Relaxed structures: Ti5Pd

In Ti5Pd, one Ti atom in 20 (site 2 of 3) was replaced by V, Ta or W. All runs used one cell of 24 atoms, in which the atoms and the lattice relaxed.

V substituting for Ti (site 2 of 3) in Ti5Pd (Cmmm), 1 in 20, relaxed in r2SCAN:
24
Lattice="4.4065 0 6.433 -4.4249 0 6.4456 2.2033 -6.8783 3.2165" pbc="T T T"
Ti 2.182 -2.217 3.325
Ti -0.109 -2.415 4.943
Pd -2.216 -0.037 4.854
Ti 2.185 -4.468 4.952
Ti 2.199 -6.876 6.436
V -2.217 -2.269 6.442
Ti 2.199 -2.136 6.436
Ti -0.071 -4.751 6.486
Ti 2.213 -4.468 7.92
Ti 4.506 -2.415 7.93
Ti -0.121 -2.404 8.004
Pd -2.218 -0.037 8.031
Pd 4.413 -6.862 8.068
Ti -2.229 -4.403 8.079
Ti 2.215 -2.217 9.547
Ti -2.198 -6.866 9.664
Ti 2.17 -6.866 9.654
Ti -0.014 -4.662 9.659
Ti 4.402 -4.607 9.653
Ti -0.014 -0.021 9.659
Pd 4.391 -6.862 11.237
Ti 2.202 -4.403 11.239
Ti 0.093 -2.404 11.314
Ti 0.043 -4.751 12.832

V substituting for Ti (site 2 of 3) in Ti5Pd (Cmmm), 1 in 20, relaxed in PBEsol:
24
Lattice="4.3776 0 6.3549 -4.3954 0 6.3671 2.1888 -6.7983 3.1775" pbc="T T T"
Ti -0.004 -0.012 3.181
Ti 2.181 -2.196 3.288
Pd -2.208 -0.033 4.785
Ti 2.176 -4.453 4.896
Ti -0.118 -2.366 4.867
Ti -0.07 -4.66 6.385
V -2.202 -2.234 6.364
Ti 2.184 -2.155 6.358
Ti 2.192 -4.453 7.82
Ti 4.487 -2.366 7.849
Ti -0.123 -2.359 7.903
Pd -2.197 -0.033 7.943
Pd 4.389 -6.785 7.974
Ti -2.209 -4.366 7.992
Ti 2.188 -2.196 9.428
Ti 2.156 -6.785 9.529
Ti -0.013 -4.604 9.542
Ti 4.373 -4.556 9.535
Ti -0.013 -0.011 9.542
Ti -2.182 -6.785 9.554
Pd 4.357 -6.785 11.097
Ti 2.182 -4.366 11.091
Ti 0.096 -2.359 11.18
Ti 0.044 -4.66 12.698

V substituting for Ti (site 2 of 3) in Ti5Pd (Cmmm), 1 in 20, relaxed in HSE06:
24
Lattice="4.3942 0 6.4782 -4.3879 0 6.4741 2.1971 -6.881 3.2391" pbc="T T T"
Ti 2.171 -2.262 3.361
Pd -2.191 -0.033 4.902
Ti 2.163 -4.44 5.028
Ti -0.117 -2.426 5.021
Ti 2.199 -6.875 6.477
V -2.192 -2.287 6.475
Ti 2.199 -2.084 6.477
Ti -0.071 -4.833 6.569
Ti 2.235 -4.44 7.926
Ti 4.514 -2.426 7.934
Ti -0.125 -2.415 8.012
Pd -2.193 -0.033 8.048
Pd 4.404 -6.861 8.134
Ti -2.208 -4.385 8.103
Ti 2.227 -2.262 9.593
Ti -2.171 -6.862 9.713
Ti 2.18 -6.862 9.715
Ti 0.005 -4.593 9.714
Ti 4.396 -4.533 9.716
Ti 0.005 -0.048 9.714
Pd 4.387 -6.861 11.299
Ti 2.217 -4.385 11.325
Ti 0.135 -2.415 11.416
Ti 0.08 -4.833 12.86

Ta substituting for Ti (site 2 of 3) in Ti5Pd (Cmmm), 1 in 20, relaxed in r2SCAN:
24
Lattice="4.4323 0 6.4578 -4.4337 0 6.4588 2.2162 -6.9156 3.2289" pbc="T T T"
Ti 0.002 0 0.01
Ti 2.208 -2.195 3.255
Pd -2.221 -0.002 4.83
Ti 2.214 -4.469 4.896
Ti -0.006 -2.444 4.853
Ti -0.003 0 6.448
Ti 2.216 -6.896 6.458
Ti -0.046 -4.72 6.464
Ta -2.217 -2.265 6.459
Ti 2.216 -2.15 6.458
Ti 2.217 -4.469 8.02
Pd 4.436 -6.91 8.06
Ti -2.22 -4.463 8.122
Ti -0.006 -2.44 8.083
Ti 4.438 -2.444 8.063
Pd -2.213 -0.002 8.087
Ti -0.001 -4.739 9.687
Ti 4.432 -4.73 9.687
Ti 2.223 -2.195 9.661
Ti -0.001 -0.006 9.687
Pd 4.428 -6.91 11.314
Ti 2.218 -4.463 11.253
Ti 0.004 -2.44 11.292
Ti 0.044 -4.72 12.911

Ta substituting for Ti (site 2 of 3) in Ti5Pd (Cmmm), 1 in 20, relaxed in PBEsol:
24
Lattice="4.3792 0 6.4493 -4.3778 0 6.4483 2.1896 -6.8029 3.2246" pbc="T T T"
Ti 2.192 -4.399 4.845
Ti 0.015 -2.389 4.829
Ti 2.19 -6.786 6.449
Ti -0.015 -4.619 6.446
Ta -2.189 -2.235 6.449
Ti 2.19 -2.143 6.449
Ti 0.009 -0.001 6.441
Ti 4.371 -0.001 6.457
Pd 4.379 -6.802 8.04
Pd 0 -6.799 8.052
Ti -2.187 -4.424 8.078
Ti 2.188 -4.399 8.053
Ti 0.017 -2.388 8.065
Ti 4.365 -2.389 8.069
Ti 4.38 -4.654 9.674
Ti 0.001 -4.642 9.673
Ti -2.188 -2.168 9.655
Ti 2.19 -2.168 9.691
Ti 0.001 0 9.673
Pd 0.002 -6.799 11.295
Pd 4.38 -6.802 11.307
Ti 2.19 -4.424 11.268
Ti -0.015 -2.388 11.281
Ti 0.017 -4.619 12.9

Ta substituting for Ti (site 2 of 3) in Ti5Pd (Cmmm), 1 in 20, relaxed in HSE06:
24
Lattice="4.3995 0 6.443 -4.4484 0 6.4766 2.1998 -6.9322 3.2215" pbc="T T T"
Ti 2.202 -6.923 3.23
Ti 2.152 -2.231 3.308
Pd -2.23 -0.01 4.846
Ti -0.039 -2.485 4.929
Ti 2.166 -4.465 4.979
Ti 2.188 -6.905 6.451
Ti -0.119 -4.774 6.523
Ta -2.236 -2.283 6.468
Ti 2.188 -2.084 6.451
Ti 2.209 -4.465 7.924
Pd 4.403 -6.919 8.042
Ti 4.414 -2.485 7.974
Ti -0.073 -2.458 8.117
Pd -2.243 -0.01 8.091
Ti -2.256 -4.424 8.174
Ti 2.223 -2.231 9.595
Ti 2.174 -6.923 9.672
Ti -0.037 -4.748 9.69
Ti 4.387 -4.68 9.673
Ti -0.037 -0.042 9.69
Ti 2.183 -4.424 11.206
Pd 4.372 -6.919 11.303
Ti 0 -2.458 11.263
Ti 0.046 -4.774 12.857

W substituting for Ti (site 2 of 3) in Ti5Pd (Cmmm), 1 in 20, relaxed in r2SCAN:
24
Lattice="4.4162 0 6.4658 -4.4313 0 6.476 2.2081 -6.8753 3.2329" pbc="T T T"
Ti 2.187 -2.235 3.316
Pd -2.222 -0.024 4.861
Ti 2.191 -4.449 4.976
Ti -0.075 -2.405 4.952
Ti 2.204 -6.861 6.468
Ti -0.064 -4.745 6.516
W -2.219 -2.31 6.473
Ti 2.204 -2.109 6.468
Ti 2.218 -4.449 7.961
Ti -0.086 -2.4 8.045
Ti 4.484 -2.405 7.985
Pd 4.421 -6.862 8.089
Ti -2.233 -4.438 8.099
Pd -2.217 -0.024 8.086
Ti 2.222 -2.235 9.621
Ti -2.212 -6.856 9.718
Ti 2.189 -6.856 9.695
Ti -0.011 -4.649 9.706
Ti 4.412 -4.606 9.701
Ti -0.011 -0.017 9.706
Pd 4.404 -6.862 11.313
Ti 2.21 -4.438 11.313
Ti 0.064 -2.4 11.368
Ti 0.042 -4.745 12.896

W substituting for Ti (site 2 of 3) in Ti5Pd (Cmmm), 1 in 20, relaxed in PBEsol:
24
Lattice="4.3697 0 6.4475 -4.3747 0 6.451 2.1848 -6.7672 3.2238" pbc="T T T"
Ti 2.174 -2.191 3.277
Pd -2.192 -0.02 4.839
Ti 2.178 -4.388 4.912
Ti -0.057 -2.355 4.911
Ti 2.184 -6.755 6.448
Ti 2.184 -2.114 6.448
Ti -0.039 -4.637 6.469
W -2.189 -2.277 6.45
Ti 2.19 -4.388 7.984
Ti -0.058 -2.355 8.018
Ti 4.424 -2.355 7.986
Pd 4.374 -6.759 8.069
Ti -2.193 -4.393 8.061
Pd -2.185 -0.02 8.061
Ti 2.193 -2.191 9.62
Ti -2.179 -6.749 9.684
Ti 2.171 -6.749 9.664
Ti -0.004 -4.575 9.674
Ti 4.368 -4.547 9.672
Ti -0.004 -0.011 9.674
Pd 4.363 -6.759 11.276
Ti 2.185 -4.393 11.287
Ti 0.051 -2.355 11.33
Ti 0.031 -4.637 12.879

W substituting for Ti (site 2 of 3) in Ti5Pd (Cmmm), 1 in 20, relaxed in HSE06:
24
Lattice="4.3955 0 6.5266 -4.4009 0 6.5303 2.1978 -6.8615 3.2633" pbc="T T T"
Ti 2.168 -2.276 3.364
Pd -2.206 -0.024 4.917
Ti -0.07 -2.414 5.041
Ti 2.149 -4.412 5.068
Ti 2.196 -6.841 6.527
W -2.202 -2.327 6.529
Ti 2.196 -2.043 6.527
Ti -0.075 -4.807 6.633
Ti 2.244 -4.412 7.987
Ti 4.463 -2.414 8.014
Ti -0.094 -2.407 8.079
Pd -2.198 -0.024 8.142
Pd 4.401 -6.843 8.172
Ti -2.23 -4.407 8.16
Ti 2.225 -2.276 9.691
Ti -2.192 -6.84 9.806
Ti 2.184 -6.84 9.78
Ti -0.004 -4.564 9.793
Ti 4.394 -4.528 9.791
Ti -0.004 -0.039 9.793
Pd 4.387 -6.843 11.409
Ti 2.222 -4.407 11.425
Ti 0.086 -2.407 11.506
Ti 0.067 -4.807 12.952
